Relaxed structures: SrTaO3

A uniaxial stress strained SrTaO3 along [110]. Positive strain is tensile. Indices refer to the conventional cell of the ordered crystal (I4/mcm). On the cubic axes of the simpler crystal in which Sr and Ta aren't told apart, [110] is of the type <100>. The atoms and the rest of the lattice relaxed, so that the only stress is the imposed one.

SrTaO3 (I4/mcm), relaxed in PBEsol (GPAW):
{"group": "I4/mcm", "cell": {"a": 5.673, "c": 8.066}, "sites": [["O", "4a", 0, 0, 0.25], ["O", "8h", 0.226, 0.274, 0.5], ["Sr", "4b", 0, 0.5, 0.25], ["Ta", "4c", 0, 0, 0]]}

SrTaO3 (I4/mcm), +0.5% uniaxial strain along [110], relaxed in r2SCAN (VASP):
{"group": "Fmmm", "cell": {"a": 8.055, "b": 8.08, "c": 8.099}, "sites": [["O", "8f", 0.25, 0.25, 0.25], ["O", "8g", 0.2321, 0, 0], ["O", "8i", 0, 0, 0.268], ["Sr", "8h", 0, 0.2498, 0.5], ["Ta", "8d", 0.25, 0, 0.25]]}

SrTaO3 (I4/mcm), +0.5% uniaxial strain along [110], relaxed in PBEsol (GPAW):
{"group": "Fmmm", "cell": {"a": 8.021, "b": 8.055, "c": 8.063}, "sites": [["O", "8f", 0.25, 0.25, 0.25], ["O", "8g", 0.2284, 0, 0], ["O", "8i", 0, 0, 0.2717], ["Sr", "8h", 0, 0.2498, 0.5], ["Ta", "8d", 0.25, 0, 0.25]]}

SrTaO3 (I4/mcm), +1% uniaxial strain along [110], relaxed in r2SCAN (VASP):
{"group": "Fmmm", "cell": {"a": 8.051, "b": 8.069, "c": 8.139}, "sites": [["O", "8f", 0.25, 0.25, 0.25], ["O", "8g", 0.2344, 0, 0], ["O", "8i", 0, 0, 0.2657], ["Sr", "8h", 0, 0.2497, 0.5], ["Ta", "8d", 0.25, 0, 0.25]]}

SrTaO3 (I4/mcm), +1% uniaxial strain along [110], relaxed in PBEsol (GPAW):
{"group": "Fmmm", "cell": {"a": 8.018, "b": 8.045, "c": 8.103}, "sites": [["O", "8f", 0.25, 0.25, 0.25], ["O", "8g", 0.2309, 0, 0], ["O", "8i", 0, 0, 0.2694], ["Sr", "8h", 0, 0.2497, 0.5], ["Ta", "8d", 0.25, 0, 0.25]]}

SrTaO3 (I4/mcm), +1.5% uniaxial strain along [110], relaxed in r2SCAN (VASP):
{"group": "Fmmm", "cell": {"a": 8.048, "b": 8.058, "c": 8.18}, "sites": [["O", "8f", 0.25, 0.25, 0.25], ["O", "8g", 0.2382, 0, 0], ["O", "8i", 0, 0, 0.262], ["Sr", "8h", 0, 0.2497, 0.5], ["Ta", "8d", 0.25, 0, 0.25]]}

SrTaO3 (I4/mcm), +1.5% uniaxial strain along [110], relaxed in PBEsol (GPAW):
{"group": "Fmmm", "cell": {"a": 8.015, "b": 8.036, "c": 8.143}, "sites": [["O", "8f", 0.25, 0.25, 0.25], ["O", "8g", 0.233, 0, 0], ["O", "8i", 0, 0, 0.2674], ["Sr", "8h", 0, 0.2496, 0.5], ["Ta", "8d", 0.25, 0, 0.25]]}

SrTaO3 (I4/mcm), +1.5% uniaxial strain along [110], other dimensions held, relaxed in r2SCAN (VASP):
{"group": "Fmmm", "cell": {"a": 8.059, "b": 8.09, "c": 8.18}, "sites": [["O", "8f", 0.25, 0.25, 0.25], ["O", "8g", 0.2369, 0, 0], ["O", "8i", 0, 0, 0.2633], ["Sr", "8h", 0, 0.2497, 0.5], ["Ta", "8d", 0.25, 0, 0.25]]}

SrTaO3 (I4/mcm), +1.5% uniaxial strain along [110], other dimensions held, relaxed in PBEsol (GPAW):
{"group": "Fmmm", "cell": {"a": 8.023, "b": 8.066, "c": 8.143}, "sites": [["O", "8f", 0.25, 0.25, 0.25], ["O", "8g", 0.2328, 0, 0], ["O", "8i", 0, 0, 0.2675], ["Sr", "8h", 0, 0.2496, 0.5], ["Ta", "8d", 0.25, 0, 0.25]]}
